Relaxed structures: CrPd3Cu3

The outermost plane of Cr on both faces of a (0001) film of CrPd3Cu3 was replaced by Ti, V or Mn. The film has 35 atoms in its cell. They relaxed, at the in-plane lattice that an earlier step gave it.

A (0001) film of CrPd3Cu3, about 11 Å thick (on the ordered crystal's own axes), spin-polarized, not the ground state, relaxed in PBEsol:
35
Lattice="6.952 0 0 -3.476 6.0206 0 0 0 21.797" pbc="T T F"
Pd 1.576 0.317 6.499
Pd 5.89 1.206 6.499
Cr 3.476 2.007 6.525
Cu 0.947 2.894 6.545
Cu -1.443 3.754 6.545
Pd 2.963 4.498 6.499
Cu 0.496 5.394 6.545
Cu 2.972 0.616 8.697
Pd 0.518 1.531 8.699
Cu 4.932 2.266 8.697
Cu 2.523 3.138 8.697
Cr 0 4.014 8.705
Pd -2.409 4.807 8.699
Pd 1.891 5.704 8.699
Pd 1.58 0.314 10.898
Pd 5.89 1.212 10.898
Cr 3.476 2.007 10.898
Cu 0.958 2.888 10.898
Cu -1.454 3.747 10.898
Pd 2.958 4.495 10.898
Cu 0.496 5.406 10.898
Cu 2.972 0.616 13.1
Pd 0.518 1.531 13.098
Cu 4.932 2.266 13.1
Cu 2.523 3.138 13.1
Cr 0 4.014 13.092
Pd -2.409 4.807 13.098
Pd 1.891 5.704 13.098
Pd 1.576 0.317 15.298
Pd 5.89 1.206 15.298
Cr 3.476 2.007 15.272
Cu 0.947 2.894 15.252
Cu -1.443 3.754 15.252
Pd 2.963 4.498 15.298
Cu 0.496 5.394 15.252

A (0001) film of CrPd3Cu3, about 11 Å thick (on the ordered crystal's own axes), spin-polarized, not the ground state, relaxed in r2SCAN:
35
Lattice="6.952 0 0 -3.476 6.0206 0 0 0 21.797" pbc="T T F"
Pd 1.572 0.295 6.429
Pd 5.91 1.214 6.429
Cr 3.476 2.007 6.408
Pd 2.946 4.511 6.429
Cu 0.942 2.894 6.483
Cu -1.441 3.758 6.483
Cu 0.499 5.39 6.483
Cu 2.967 0.615 8.649
Cu 4.936 2.262 8.649
Cu 2.525 3.144 8.649
Pd 0.542 1.518 8.665
Cr 0 4.014 8.684
Pd -2.432 4.793 8.665
Pd 1.891 5.731 8.665
Pd 1.584 0.285 10.898
Pd 5.913 1.229 10.898
Cr 3.476 2.007 10.898
Cu 0.962 2.877 10.898
Cu -1.466 3.749 10.898
Pd 2.931 4.506 10.898
Cu 0.504 5.415 10.898
Cu 2.967 0.615 13.148
Pd 0.542 1.518 13.132
Cu 4.936 2.262 13.148
Cu 2.525 3.144 13.148
Cr 0 4.014 13.113
Pd -2.432 4.793 13.132
Pd 1.891 5.731 13.132
Cu 0.942 2.894 15.314
Cu -1.441 3.758 15.314
Cu 0.499 5.39 15.314
Pd 1.572 0.295 15.367
Pd 5.91 1.214 15.367
Cr 3.476 2.007 15.389
Pd 2.946 4.511 15.367

A (0001) film of CrPd3Cu3, about 11 Å thick (on the ordered crystal's own axes), with Ti for the outermost Cr, spin-polarized, relaxed in PBEsol:
35
Lattice="6.952 0 0 -3.476 6.0206 0 0 0 21.7994" pbc="T T F"
Pd 1.627 0.37 6.494
Pd 5.818 1.224 6.494
Ti 3.476 2.007 6.546
Cu 0.901 2.888 6.529
Cu -1.426 3.797 6.529
Pd 2.983 4.426 6.494
Cu 0.525 5.357 6.529
Cu 2.983 0.625 8.718
Pd 0.51 1.528 8.687
Cu 4.92 2.271 8.718
Cu 2.525 3.125 8.718
Cr 0 4.014 8.694
Pd -2.408 4.815 8.687
Pd 1.898 5.699 8.687
Pd 1.577 0.312 10.9
Pd 5.893 1.21 10.9
Cr 3.476 2.007 10.9
Cu 0.952 2.888 10.9
Cu -1.45 3.752 10.9
Pd 2.957 4.499 10.9
Cu 0.499 5.401 10.9
Cu 2.983 0.625 13.082
Pd 0.51 1.528 13.112
Cu 4.92 2.271 13.082
Cu 2.525 3.125 13.082
Cr 0 4.014 13.105
Pd -2.408 4.815 13.112
Pd 1.898 5.699 13.112
Pd 1.627 0.37 15.306
Pd 5.818 1.224 15.306
Ti 3.476 2.007 15.253
Cu 0.901 2.888 15.27
Cu -1.426 3.797 15.27
Pd 2.983 4.426 15.306
Cu 0.525 5.357 15.27

A (0001) film of CrPd3Cu3, about 11 Å thick (on the ordered crystal's own axes), with Ti for the outermost Cr, spin-polarized, relaxed in r2SCAN:
35
Lattice="6.952 0 0 -3.476 6.0206 0 0 0 21.7994" pbc="T T F"
Pd 1.64 0.371 6.421
Pd 5.811 1.235 6.421
Pd 2.977 4.415 6.421
Ti 3.476 2.007 6.5
Cu 0.892 2.885 6.459
Cu -1.423 3.805 6.459
Cu 0.531 5.351 6.459
Pd 0.528 1.517 8.646
Pd -2.426 4.805 8.646
Pd 1.898 5.719 8.646
Cu 2.978 0.626 8.685
Cu 4.921 2.266 8.685
Cu 2.529 3.129 8.685
Cr 0 4.014 8.67
Pd 1.576 0.286 10.9
Pd 5.917 1.222 10.9
Cr 3.476 2.007 10.9
Cu 0.952 2.879 10.9
Cu -1.459 3.757 10.9
Pd 2.936 4.513 10.9
Cu 0.507 5.406 10.9
Cu 2.978 0.626 13.114
Cu 4.921 2.266 13.114
Cu 2.529 3.129 13.114
Cr 0 4.014 13.13
Pd 0.528 1.517 13.153
Pd -2.426 4.805 13.153
Pd 1.898 5.719 13.153
Ti 3.476 2.007 15.299
Cu 0.892 2.885 15.341
Cu -1.423 3.805 15.341
Cu 0.531 5.351 15.341
Pd 1.64 0.371 15.378
Pd 5.811 1.235 15.378
Pd 2.977 4.415 15.378

A (0001) film of CrPd3Cu3, about 11 Å thick (on the ordered crystal's own axes), with V for the outermost Cr, spin-polarized, relaxed in PBEsol:
35
Lattice="6.952 0 0 -3.476 6.0206 0 0 0 21.7994" pbc="T T F"
Pd 1.616 0.356 6.501
Pd 5.835 1.222 6.501
Cu 0.926 2.888 6.53
Cu -1.438 3.775 6.53
Pd 2.976 4.443 6.501
Cu 0.512 5.378 6.53
V 3.476 2.007 6.609
Cu 2.979 0.623 8.717
Pd 0.51 1.531 8.692
Cu 4.923 2.268 8.717
Cu 2.526 3.129 8.717
Cr 0 4.014 8.688
Pd -2.405 4.814 8.692
Pd 1.896 5.697 8.692
Pd 1.577 0.316 10.9
Pd 5.89 1.207 10.9
Cr 3.476 2.007 10.9
Cu 0.952 2.889 10.9
Cu -1.45 3.752 10.9
Pd 2.961 4.497 10.9
Cu 0.498 5.4 10.9
Cu 2.979 0.623 13.082
Pd 0.51 1.531 13.108
Cu 4.923 2.268 13.082
Cu 2.526 3.129 13.082
Cr 0 4.014 13.112
Pd -2.405 4.814 13.108
Pd 1.896 5.697 13.108
V 3.476 2.007 15.19
Pd 1.616 0.356 15.298
Pd 5.835 1.222 15.298
Cu 0.926 2.888 15.269
Cu -1.438 3.775 15.269
Pd 2.976 4.443 15.298
Cu 0.512 5.378 15.269

A (0001) film of CrPd3Cu3, about 11 Å thick (on the ordered crystal's own axes), with V for the outermost Cr, spin-polarized, relaxed in r2SCAN:
35
Lattice="6.952 0 0 -3.476 6.0206 0 0 0 21.7994" pbc="T T F"
Pd 1.606 0.332 6.429
Pd 5.862 1.225 6.429
Pd 2.96 4.464 6.429
V 3.476 2.007 6.503
Cu 0.923 2.888 6.466
Cu -1.437 3.777 6.466
Cu 0.514 5.376 6.466
Cu 2.971 0.614 8.676
Pd 0.542 1.514 8.656
Cu 4.935 2.265 8.676
Cu 2.523 3.141 8.676
Cr 0 4.014 8.662
Pd -2.436 4.795 8.656
Pd 1.894 5.733 8.656
Pd 1.579 0.281 10.9
Pd 5.919 1.227 10.9
Cr 3.476 2.007 10.9
Cu 0.954 2.879 10.9
Cu -1.46 3.755 10.9
Pd 2.93 4.513 10.9
Cu 0.506 5.407 10.9
Cu 2.971 0.614 13.124
Pd 0.542 1.514 13.143
Cu 4.935 2.265 13.124
Cu 2.523 3.141 13.124
Cr 0 4.014 13.137
Pd -2.436 4.795 13.143
Pd 1.894 5.733 13.143
V 3.476 2.007 15.296
Cu 0.923 2.888 15.333
Cu -1.437 3.777 15.333
Cu 0.514 5.376 15.333
Pd 1.606 0.332 15.37
Pd 5.862 1.225 15.37
Pd 2.96 4.464 15.37

A (0001) film of CrPd3Cu3, about 11 Å thick (on the ordered crystal's own axes), with Mn for the outermost Cr, spin-polarized, relaxed in PBEsol:
35
Lattice="6.952 0 0 -3.476 6.0206 0 0 0 21.7994" pbc="T T F"
Pd 1.576 0.315 6.501
Pd 5.891 1.207 6.501
Mn 3.476 2.007 6.521
Pd 2.961 4.498 6.501
Cu 0.948 2.897 6.553
Cu -1.442 3.751 6.553
Cu 0.493 5.393 6.553
Cu 2.97 0.616 8.696
Pd 0.524 1.529 8.701
Cu 4.933 2.264 8.696
Cu 2.525 3.14 8.696
Cr 0 4.014 8.713
Pd -2.414 4.803 8.701
Pd 1.89 5.709 8.701
Pd 1.582 0.311 10.9
Pd 5.892 1.214 10.9
Cr 3.476 2.007 10.9
Cu 0.959 2.887 10.9
Cu -1.455 3.747 10.9
Pd 2.955 4.495 10.9
Cu 0.496 5.407 10.9
Cu 2.97 0.616 13.103
Pd 0.524 1.529 13.098
Cu 4.933 2.264 13.103
Cu 2.525 3.14 13.103
Cr 0 4.014 13.087
Pd -2.414 4.803 13.098
Pd 1.89 5.709 13.098
Cu 0.948 2.897 15.247
Cu -1.442 3.751 15.247
Cu 0.493 5.393 15.247
Pd 1.576 0.315 15.298
Pd 5.891 1.207 15.298
Mn 3.476 2.007 15.279
Pd 2.961 4.498 15.298

A (0001) film of CrPd3Cu3, about 11 Å thick (on the ordered crystal's own axes), with Mn for the outermost Cr, spin-polarized, relaxed in r2SCAN:
35
Lattice="6.952 0 0 -3.476 6.0206 0 0 0 21.7994" pbc="T T F"
Pd 1.579 0.304 6.431
Pd 5.899 1.216 6.431
Mn 3.476 2.007 6.388
Pd 2.949 4.501 6.431
Cu 0.941 2.895 6.489
Cu -1.439 3.758 6.489
Cu 0.498 5.388 6.489
Cu 2.966 0.615 8.651
Pd 0.546 1.515 8.665
Cu 4.936 2.261 8.651
Cu 2.526 3.144 8.651
Cr 0 4.014 8.689
Pd -2.437 4.79 8.665
Pd 1.891 5.736 8.665
Pd 1.585 0.281 10.9
Pd 5.917 1.232 10.9
Cr 3.476 2.007 10.9
Cu 0.961 2.876 10.9
Cu -1.466 3.75 10.9
Pd 2.927 4.508 10.9
Cu 0.505 5.415 10.9
Cu 2.966 0.615 13.148
Pd 0.546 1.515 13.134
Cu 4.936 2.261 13.148
Cu 2.526 3.144 13.148
Cr 0 4.014 13.111
Pd -2.437 4.79 13.134
Pd 1.891 5.736 13.134
Cu 0.941 2.895 15.31
Cu -1.439 3.758 15.31
Cu 0.498 5.388 15.31
Pd 1.579 0.304 15.368
Pd 5.899 1.216 15.368
Mn 3.476 2.007 15.411
Pd 2.949 4.501 15.368
